Tetragonal BaPdInZn2 from first principles

BaPdInZn2 was derived from BaPdInSn2 (I4mm) by replacing Sn by Zn.

The geometry is from r2SCAN (our DFT code, 500 eV cutoff) under symmetry constraints. Values from the hybrid HSE06 (our DFT code) follow a separate relaxation.

Computing times, on virtual CPUs of a shared AMD EPYC server
Method | k-points | One run
r2SCAN (our DFT code) | 8×8×8 | 69 s on 1 CPU
r2SCAN+SOC (our DFT code) | 8×8×8 | 2.1 min on 1 CPU
HSE06 (our DFT code) | 7×7×7 | 78 s on 4 CPUs
One run is the wall time to compute the 5-atom cell from scratch, at fixed geometry with those k-points, plus any analysis of its bands, orbitals and charges, which differs between methods.

The plasma energy is the unscreened one, from the bands' slopes on the Fermi surface, which was sampled on a fine grid of its own, and not on the k-mesh. It is not the plasmon's energy, which is shifted by transitions between bands. Among metals that have been measured, Drude fits to optical data mostly come within 10% of such values for simple and noble metals. They are up to about 40% lower for transition metals and their compounds, and lower still for strongly correlated ones. The mean over directions is a root mean square. The product ρλ of resistivity and mean free path follows from the Fermi surface alone, which was sampled on a fine grid of its own, and not on the k-mesh. It assumes one mean free path λ for all electrons, and gives neither ρ nor λ by itself. The smaller it is, the less resistivity a thin film's or wire's surfaces add. As a guide to real films it is rough: among metals that have been measured, fits to resistivity against thickness match it for some, and are larger for most, at times tenfold. The mean over directions is a harmonic one. HSE06 tends to make a metal's bands too wide and its moments too large, so a GGA is often nearer to measurement.

data_BaPdInZn2
_symmetry_space_group_name_H-M 'I4mm'
_symmetry_Int_Tables_number 107
_cell_length_a 4.813
_cell_length_b 4.813
_cell_length_c 10.172
_cell_angle_alpha 90
_cell_angle_beta 90
_cell_angle_gamma 90
loop_
_atom_site_label
_atom_site_fract_x
_atom_site_fract_y
_atom_site_fract_z
Pd1 0 0 0.6545
In1 0 0 0.389
Zn1 0 0.5 0.2508
Ba1 0 0 0.0111

At 0 K, PBEsol in our DFT code finds an imaginary vibration in a supercell of 135 atoms, which may only come from too few k-points, though PBEsol in the program VASP finds no imaginary vibration at the zone centre.

Property | Method and value
Formation energy (eV/atom) | r2SCAN gives −0.413, HSE06 gives −0.435
Volume per atom (Å³) | r2SCAN gives 23.57, HSE06 gives 24.10
Drude plasma energy (mean over directions), in eV | r2SCAN gives 3.88
Resistivity times mean free path, ρλ (mean over directions), in 10⁻¹⁶ Ω m² | r2SCAN gives 21.9

It has no band gap in r2SCAN. It has none in HSE06 either. PBEsol in our DFT code disagrees on the resistivity times mean free path, ρλ (mean over directions), giving 14.5 × 10⁻¹⁶ Ω m².